Relaxed structures: Nb9Mo7

In Nb9Mo7, one Nb atom in 18 (next to 7 Mo and 1 Nb) was replaced by V, Sn or Hf. All runs used one cell of 32 atoms, in which the atoms and the lattice relaxed.

Nb9Mo7 (Pm-3m), relaxed in HISS:
{"group": "Pm-3m", "cell": {"a": 6.419}, "sites": [["Mo", "1b", 0.5, 0.5, 0.5], ["Mo", "3c", 0, 0.5, 0.5], ["Mo", "3d", 0, 0, 0.5], ["Nb", "1a", 0, 0, 0], ["Nb", "8g", 0.2522, 0.2522, 0.2522]]}

V substituting for Nb (next to 7 Mo and 1 Nb) in Nb9Mo7 (Pm-3m), 1 in 18, relaxed in r2SCAN:
{"group": "R3m", "cell": {"a": 9.107, "c": 22.281}, "sites": [["Mo", "3a", 0, 0, 0.2487], ["Mo", "3a", 0, 0, 0.7502], ["Mo", "9b", 0.0007, 0.5003, 0.0001], ["Mo", "9b", 0.0037, 0.5018, 0.7505], ["Mo", "9b", 0.1671, 0.3342, 0.5832], ["Mo", "9b", 0.1685, 0.337, 0.8329], ["Nb", "3a", 0, 0, 0.0017], ["Nb", "3a", 0, 0, 0.3741], ["Nb", "3a", 0, 0, 0.4996], ["Nb", "3a", 0, 0, 0.6257], ["Nb", "3a", 0, 0, 0.8743], ["Nb", "9b", 0.0006, 0.5003, 0.3758], ["Nb", "9b", 0.0044, 0.5022, 0.8747], ["Nb", "9b", 0.1678, 0.3355, 0.958], ["Nb", "9b", 0.1678, 0.3356, 0.4581], ["V", "3a", 0, 0, 0.1263]]}

V substituting for Nb (next to 7 Mo and 1 Nb) in Nb9Mo7 (Pm-3m), 1 in 18, relaxed in PBEsol:
{"group": "R3m", "cell": {"a": 9.036, "c": 22.114}, "sites": [["Mo", "3a", 0, 0, 0.2488], ["Mo", "3a", 0, 0, 0.7502], ["Mo", "9b", 0.0006, 0.5003, 0], ["Mo", "9b", 0.0035, 0.5017, 0.7504], ["Mo", "9b", 0.167, 0.3341, 0.5832], ["Mo", "9b", 0.1684, 0.3369, 0.8329], ["Nb", "3a", 0, 0, 0.0015], ["Nb", "3a", 0, 0, 0.3742], ["Nb", "3a", 0, 0, 0.4997], ["Nb", "3a", 0, 0, 0.6257], ["Nb", "3a", 0, 0, 0.8743], ["Nb", "9b", 0.0003, 0.5001, 0.3757], ["Nb", "9b", 0.0042, 0.5021, 0.8747], ["Nb", "9b", 0.1677, 0.3353, 0.9581], ["Nb", "9b", 0.1677, 0.3354, 0.4581], ["V", "3a", 0, 0, 0.1261]]}

V substituting for Nb (next to 7 Mo and 1 Nb) in Nb9Mo7 (Pm-3m), 1 in 18, relaxed in HSE06:
{"group": "R3m", "cell": {"a": 9.063, "c": 22.173}, "sites": [["Mo", "3a", 0, 0, 0.2485], ["Mo", "3a", 0, 0, 0.7503], ["Mo", "9b", 0.0009, 0.5005, 0.0001], ["Mo", "9b", 0.0042, 0.5021, 0.7505], ["Mo", "9b", 0.1673, 0.3346, 0.5832], ["Mo", "9b", 0.1687, 0.3374, 0.8329], ["Nb", "3a", 0, 0, 0.0021], ["Nb", "3a", 0, 0, 0.374], ["Nb", "3a", 0, 0, 0.4993], ["Nb", "3a", 0, 0, 0.6257], ["Nb", "3a", 0, 0, 0.8743], ["Nb", "9b", 0.0012, 0.5006, 0.3757], ["Nb", "9b", 0.0043, 0.5022, 0.8748], ["Nb", "9b", 0.1679, 0.3358, 0.958], ["Nb", "9b", 0.168, 0.3359, 0.458], ["V", "3a", 0, 0, 0.1265]]}

V substituting for Nb (next to 7 Mo and 1 Nb) in Nb9Mo7 (Pm-3m), 1 in 18, relaxed in HISS:
{"group": "R3m", "cell": {"a": 9.067, "c": 22.093}, "sites": [["Mo", "3a", 0, 0, 0.2482], ["Mo", "3a", 0, 0, 0.7503], ["Mo", "9b", 0.0013, 0.5006, 0.0001], ["Mo", "9b", 0.0047, 0.5024, 0.7505], ["Mo", "9b", 0.1675, 0.335, 0.5833], ["Mo", "9b", 0.1688, 0.3376, 0.8328], ["Nb", "3a", 0, 0, 0.003], ["Nb", "3a", 0, 0, 0.3737], ["Nb", "3a", 0, 0, 0.4989], ["Nb", "3a", 0, 0, 0.6257], ["Nb", "3a", 0, 0, 0.8744], ["Nb", "9b", 0.0022, 0.5011, 0.3757], ["Nb", "9b", 0.0042, 0.5021, 0.8749], ["Nb", "9b", 0.1681, 0.3362, 0.9579], ["Nb", "9b", 0.1682, 0.3364, 0.4581], ["V", "3a", 0, 0, 0.1268]]}

Sn substituting for Nb (next to 7 Mo and 1 Nb) in Nb9Mo7 (Pm-3m), 1 in 18, relaxed in r2SCAN:
{"group": "R3m", "cell": {"a": 9.145, "c": 22.414}, "sites": [["Mo", "3a", 0, 0, 0.2526], ["Mo", "3a", 0, 0, 0.7498], ["Mo", "9b", 0.0062, 0.5031, 0.5008], ["Mo", "9b", 0.1668, 0.3336, 0.5831], ["Mo", "9b", 0.1669, 0.3338, 0.3334], ["Mo", "9b", 0.1693, 0.3385, 0.0826], ["Nb", "3a", 0, 0, 0.3742], ["Nb", "3a", 0, 0, 0.4997], ["Nb", "3a", 0, 0, 0.6257], ["Nb", "3a", 0, 0, 0.8739], ["Nb", "3a", 0, 0, 0.9984], ["Nb", "9b", 0.001, 0.5005, 0.3757], ["Nb", "9b", 0.0046, 0.5023, 0.8748], ["Nb", "9b", 0.1676, 0.3352, 0.9582], ["Nb", "9b", 0.1679, 0.3359, 0.4578], ["Sn", "3a", 0, 0, 0.1266]]}

Sn substituting for Nb (next to 7 Mo and 1 Nb) in Nb9Mo7 (Pm-3m), 1 in 18, relaxed in PBEsol:
{"group": "R3m", "cell": {"a": 9.073, "c": 22.239}, "sites": [["Mo", "3a", 0, 0, 0.2528], ["Mo", "3a", 0, 0, 0.7497], ["Mo", "9b", 0.0065, 0.5033, 0.5009], ["Mo", "9b", 0.1668, 0.3335, 0.5831], ["Mo", "9b", 0.1669, 0.3339, 0.3333], ["Mo", "9b", 0.1695, 0.339, 0.0825], ["Nb", "3a", 0, 0, 0.3743], ["Nb", "3a", 0, 0, 0.4998], ["Nb", "3a", 0, 0, 0.6256], ["Nb", "3a", 0, 0, 0.8741], ["Nb", "3a", 0, 0, 0.9982], ["Nb", "9b", 0.0009, 0.5005, 0.3756], ["Nb", "9b", 0.0042, 0.5021, 0.8748], ["Nb", "9b", 0.1675, 0.335, 0.9582], ["Nb", "9b", 0.1678, 0.3357, 0.4578], ["Sn", "3a", 0, 0, 0.1265]]}

Sn substituting for Nb (next to 7 Mo and 1 Nb) in Nb9Mo7 (Pm-3m), 1 in 18, relaxed in HSE06:
{"group": "R3m", "cell": {"a": 9.104, "c": 22.311}, "sites": [["Mo", "3a", 0, 0, 0.2525], ["Mo", "3a", 0, 0, 0.7498], ["Mo", "9b", 0.0059, 0.503, 0.5008], ["Mo", "9b", 0.1669, 0.3337, 0.3334], ["Mo", "9b", 0.1669, 0.3339, 0.583], ["Mo", "9b", 0.169, 0.3381, 0.0826], ["Nb", "3a", 0, 0, 0.3741], ["Nb", "3a", 0, 0, 0.4995], ["Nb", "3a", 0, 0, 0.6257], ["Nb", "3a", 0, 0, 0.8738], ["Nb", "3a", 0, 0, 0.9987], ["Nb", "9b", 0.0013, 0.5007, 0.3757], ["Nb", "9b", 0.0048, 0.5024, 0.8749], ["Nb", "9b", 0.1677, 0.3354, 0.9582], ["Nb", "9b", 0.1681, 0.3362, 0.4577], ["Sn", "3a", 0, 0, 0.1269]]}

Sn substituting for Nb (next to 7 Mo and 1 Nb) in Nb9Mo7 (Pm-3m), 1 in 18, relaxed in HISS:
{"group": "R3m", "cell": {"a": 9.097, "c": 22.31}, "sites": [["Mo", "3a", 0, 0, 0.2521], ["Mo", "3a", 0, 0, 0.7498], ["Mo", "9b", 0.0001, 0.5001, 0.0001], ["Mo", "9b", 0.0048, 0.5024, 0.5005], ["Mo", "9b", 0.1672, 0.3345, 0.5829], ["Mo", "9b", 0.1684, 0.3369, 0.0828], ["Nb", "3a", 0, 0, 0.374], ["Nb", "3a", 0, 0, 0.4992], ["Nb", "3a", 0, 0, 0.6259], ["Nb", "3a", 0, 0, 0.8739], ["Nb", "3a", 0, 0, 0.9992], ["Nb", "9b", 0.0016, 0.5008, 0.3758], ["Nb", "9b", 0.0054, 0.5027, 0.875], ["Nb", "9b", 0.1679, 0.3357, 0.9582], ["Nb", "9b", 0.1683, 0.3365, 0.4577], ["Sn", "3a", 0, 0, 0.1271]]}

Hf substituting for Nb (next to 7 Mo and 1 Nb) in Nb9Mo7 (Pm-3m), 1 in 18, relaxed in r2SCAN:
{"group": "R3m", "cell": {"a": 9.136, "c": 22.424}, "sites": [["Hf", "3a", 0, 0, 0.1261], ["Mo", "3a", 0, 0, 0.2518], ["Mo", "3a", 0, 0, 0.7496], ["Mo", "9b", 0.0013, 0.5006, 0.2501], ["Mo", "9b", 0.0041, 0.502, 0.5005], ["Mo", "9b", 0.1674, 0.3347, 0.3332], ["Mo", "9b", 0.1686, 0.3372, 0.0828], ["Nb", "3a", 0, 0, 0.3741], ["Nb", "3a", 0, 0, 0.5006], ["Nb", "3a", 0, 0, 0.6259], ["Nb", "3a", 0, 0, 0.8738], ["Nb", "3a", 0, 0, 0.9981], ["Nb", "9b", 0.0018, 0.5009, 0.3754], ["Nb", "9b", 0.0027, 0.5014, 0.8752], ["Nb", "9b", 0.1678, 0.3355, 0.9581], ["Nb", "9b", 0.1678, 0.3356, 0.4579]]}

Hf substituting for Nb (next to 7 Mo and 1 Nb) in Nb9Mo7 (Pm-3m), 1 in 18, relaxed in PBEsol:
{"group": "R3m", "cell": {"a": 9.067, "c": 22.239}, "sites": [["Hf", "3a", 0, 0, 0.126], ["Mo", "3a", 0, 0, 0.2516], ["Mo", "3a", 0, 0, 0.7496], ["Mo", "9b", 0.0011, 0.5005, 0.2501], ["Mo", "9b", 0.0038, 0.5019, 0.5005], ["Mo", "9b", 0.1672, 0.3345, 0.3332], ["Mo", "9b", 0.1684, 0.3368, 0.0829], ["Nb", "3a", 0, 0, 0.3742], ["Nb", "3a", 0, 0, 0.5004], ["Nb", "3a", 0, 0, 0.6258], ["Nb", "3a", 0, 0, 0.874], ["Nb", "3a", 0, 0, 0.9984], ["Nb", "9b", 0.0018, 0.5009, 0.3753], ["Nb", "9b", 0.0023, 0.5011, 0.8752], ["Nb", "9b", 0.1677, 0.3353, 0.9581], ["Nb", "9b", 0.1677, 0.3354, 0.458]]}

Hf substituting for Nb (next to 7 Mo and 1 Nb) in Nb9Mo7 (Pm-3m), 1 in 18, relaxed in HSE06:
{"group": "R3m", "cell": {"a": 9.097, "c": 22.31}, "sites": [["Hf", "3a", 0, 0, 0.1261], ["Mo", "3a", 0, 0, 0.2521], ["Mo", "3a", 0, 0, 0.7495], ["Mo", "9b", 0.0016, 0.5008, 0.2501], ["Mo", "9b", 0.0047, 0.5023, 0.5006], ["Mo", "9b", 0.1675, 0.335, 0.3332], ["Mo", "9b", 0.1689, 0.3379, 0.0828], ["Nb", "3a", 0, 0, 0.374], ["Nb", "3a", 0, 0, 0.5008], ["Nb", "3a", 0, 0, 0.6261], ["Nb", "3a", 0, 0, 0.8736], ["Nb", "3a", 0, 0, 0.9977], ["Nb", "9b", 0.002, 0.501, 0.3755], ["Nb", "9b", 0.0031, 0.5015, 0.8753], ["Nb", "9b", 0.1679, 0.3358, 0.9581], ["Nb", "9b", 0.1679, 0.3358, 0.4579]]}

Hf substituting for Nb (next to 7 Mo and 1 Nb) in Nb9Mo7 (Pm-3m), 1 in 18, relaxed in HISS:
{"group": "R3m", "cell": {"a": 9.083, "c": 22.342}, "sites": [["Hf", "3a", 0, 0, 0.1261], ["Mo", "3a", 0, 0, 0.2522], ["Mo", "3a", 0, 0, 0.7495], ["Mo", "9b", 0.0018, 0.5009, 0.2501], ["Mo", "9b", 0.0049, 0.5024, 0.5006], ["Mo", "9b", 0.1675, 0.335, 0.3332], ["Mo", "9b", 0.1692, 0.3384, 0.0827], ["Nb", "3a", 0, 0, 0.374], ["Nb", "3a", 0, 0, 0.5012], ["Nb", "3a", 0, 0, 0.6263], ["Nb", "3a", 0, 0, 0.8733], ["Nb", "3a", 0, 0, 0.9973], ["Nb", "9b", 0.0022, 0.5011, 0.3756], ["Nb", "9b", 0.0039, 0.5019, 0.8753], ["Nb", "9b", 0.1681, 0.3362, 0.9581], ["Nb", "9b", 0.1681, 0.3362, 0.4578]]}
